Relaxed structures: V3Mn4Ga

In V3Mn4Ga, every Mn atom was replaced by Fe or Hf. Each began in the structure of V3Mn4Ga, and the atoms and the lattice relaxed within its symmetry.

V3Mn4Ga (Pmmm), spin-polarized, relaxed in rVV10 (doubtful):
{"group": "Pmmm", "cell": {"a": 2.93, "b": 4.089, "c": 8.165}, "sites": [["Ga", "1c", 0, 0, 0.5], ["Mn", "1f", 0.5, 0.5, 0], ["Mn", "1h", 0.5, 0.5, 0.5], ["Mn", "2s", 0.5, 0, 0.2419], ["V", "1a", 0, 0, 0], ["V", "2r", 0, 0.5, 0.2551]]}

V3Fe4Ga (Pmmm), spin-polarized, relaxed in rVV10:
{"group": "Pmmm", "cell": {"a": 2.91, "b": 4.061, "c": 8.105}, "sites": [["Fe", "1f", 0.5, 0.5, 0], ["Fe", "1h", 0.5, 0.5, 0.5], ["Fe", "2s", 0.5, 0, 0.2443], ["Ga", "1c", 0, 0, 0.5], ["V", "1a", 0, 0, 0], ["V", "2r", 0, 0.5, 0.2524]]}

V3Hf4Ga (Pmmm), spin-polarized, relaxed in rVV10 (doubtful):
{"group": "Pmmm", "cell": {"a": 3.379, "b": 4.679, "c": 9.347}, "sites": [["Ga", "1c", 0, 0, 0.5], ["Hf", "1f", 0.5, 0.5, 0], ["Hf", "1h", 0.5, 0.5, 0.5], ["Hf", "2s", 0.5, 0, 0.2463], ["V", "1a", 0, 0, 0], ["V", "2r", 0, 0.5, 0.2477]]}

V3Hf4Ga (Pmmm), spin-polarized, relaxed in r2SCAN (doubtful):
{"group": "Pmmm", "cell": {"a": 3.363, "b": 4.685, "c": 9.424}, "sites": [["Ga", "1c", 0, 0, 0.5], ["Hf", "1f", 0.5, 0.5, 0], ["Hf", "1h", 0.5, 0.5, 0.5], ["Hf", "2s", 0.5, 0, 0.2459], ["V", "1a", 0, 0, 0], ["V", "2r", 0, 0.5, 0.2535]]}
